Relaxed structures: SnS2

Biaxial strain was applied to a sheet of SnS2 in its plane. Positive strain is tensile. Only the atoms relaxed in the strained cells.

A sheet of SnS2, relaxed in r2SCAN (VASP):
3
Lattice="3.6695 0 0 -1.8348 3.1779 0 0 0 15.9664" pbc="T T F"
S 1.835 1.059 6.521
Sn 0 0 7.983
S 0 2.119 9.446

A sheet of SnS2, relaxed in PBEsol (Quantum ESPRESSO):
3
Lattice="3.6488 0 0 -1.8244 3.1599 0 0 0 15.9664" pbc="T T F"
S 1.824 1.053 6.507
Sn 0 0 7.983
S 0 2.107 9.46

A sheet of SnS2, relaxed in rSCAN (GPAW):
3
Lattice="3.6642 0 0 -1.8321 3.1733 0 0 0 15.9664" pbc="T T F"
S 1.832 1.058 6.524
Sn 0 0 7.983
S 0 2.116 9.442

A sheet of SnS2, relaxed in PBEsol+D3(BJ) (SIESTA):
3
Lattice="3.6435 0 0 -1.8218 3.1554 0 0 0 15.9664" pbc="T T F"
S 1.822 1.052 6.485
Sn 0 0 7.983
S 0 2.104 9.482

A sheet of SnS2, +1.5% biaxial strain in its plane, relaxed in r2SCAN (VASP):
3
Lattice="3.7247 0 0 -1.8624 3.2257 0 0 0 15.9664" pbc="T T F"
S 1.862 1.075 6.54
Sn 0 0 7.983
S 0 2.15 9.427

A sheet of SnS2, +1.5% biaxial strain in its plane, relaxed in rSCAN (GPAW):
3
Lattice="3.7192 0 0 -1.8596 3.2209 0 0 0 15.9664" pbc="T T F"
S 1.86 1.074 6.543
Sn 0 0 7.983
S 0 2.147 9.423

A sheet of SnS2, +1.5% biaxial strain in its plane, relaxed in PBEsol+D3(BJ) (SIESTA):
3
Lattice="3.6981 0 0 -1.8491 3.2027 0 0 0 15.9664" pbc="T T F"
S 1.849 1.068 6.503
Sn 0 0 7.983
S 0 2.135 9.463

A sheet of SnS2, +3% biaxial strain in its plane, relaxed in r2SCAN (VASP):
3
Lattice="3.7798 0 0 -1.8899 3.2734 0 0 0 15.9664" pbc="T T F"
S 1.89 1.091 6.559
Sn 0 0 7.983
S 0 2.182 9.407

A sheet of SnS2, +3% biaxial strain in its plane, relaxed in rSCAN (GPAW):
3
Lattice="3.7741 0 0 -1.8871 3.2685 0 0 0 15.9664" pbc="T T F"
S 1.887 1.089 6.563
Sn 0 0 7.983
S 0 2.179 9.404

A sheet of SnS2, +3% biaxial strain in its plane, relaxed in PBEsol+D3(BJ) (SIESTA):
3
Lattice="3.7528 0 0 -1.8764 3.25 0 0 0 15.9664" pbc="T T F"
S 1.876 1.083 6.522
Sn 0 0 7.983
S 0 2.167 9.444

A sheet of SnS2, +4.5% biaxial strain in its plane, relaxed in r2SCAN (VASP):
3
Lattice="3.8348 0 0 -1.9174 3.321 0 0 0 15.9664" pbc="T T F"
S 1.917 1.107 6.579
Sn 0 0 7.983
S 0 2.214 9.388

A sheet of SnS2, +4.5% biaxial strain in its plane, relaxed in PBEsol (Quantum ESPRESSO):
3
Lattice="3.8129 0 0 -1.9065 3.3021 0 0 0 15.9664" pbc="T T F"
S 1.906 1.101 6.568
Sn 0 0 7.983
S 0 2.201 9.399

A sheet of SnS2, +4.5% biaxial strain in its plane, relaxed in LDA (GPAW):
3
Lattice="3.7728 0 0 -1.8864 3.2674 0 0 0 15.9664" pbc="T T F"
S 1.886 1.089 6.577
Sn 0 0 7.983
S 0 2.178 9.389

A sheet of SnS2, +4.5% biaxial strain in its plane, relaxed in rSCAN (GPAW):
3
Lattice="3.8291 0 0 -1.9145 3.3161 0 0 0 15.9664" pbc="T T F"
S 1.915 1.105 6.583
Sn 0 0 7.983
S 0 2.211 9.384

A sheet of SnS2, +4.5% biaxial strain in its plane, relaxed in PBEsol+D3(BJ) (SIESTA):
3
Lattice="3.8074 0 0 -1.9037 3.2973 0 0 0 15.9664" pbc="T T F"
S 1.904 1.099 6.541
Sn 0 0 7.983
S 0 2.198 9.425
